Relaxed structures: PtNiSi2

Films of PtNiSi2 with (100) faces were cut to different thicknesses. Each has the bulk's composition, and bare surfaces. Indices refer to the conventional cell of the ordered crystal (Pmn21). The in-plane lattice was held at the bulk's, and all atoms relaxed.

The (100) surface of PtNiSi2 (Pmn21), 5.2 Å film, relaxed in PBE (VASP):
12
Lattice="5.4216 0 0 0 5.8558 0 0 0 16.4985" pbc="T T F"
Pt 3.982 1.825 6.576
Si 0.455 3.218 6.574
Si 3.096 5.457 6.642
Ni 1.329 1.146 6.826
Si 5.017 0.485 8.249
Si 2.401 2.514 8.249
Ni 4.101 4.106 8.249
Pt 1.347 4.737 8.249
Ni 1.329 1.146 9.672
Pt 3.982 1.825 9.923
Si 0.455 3.218 9.925
Si 3.096 5.457 9.856
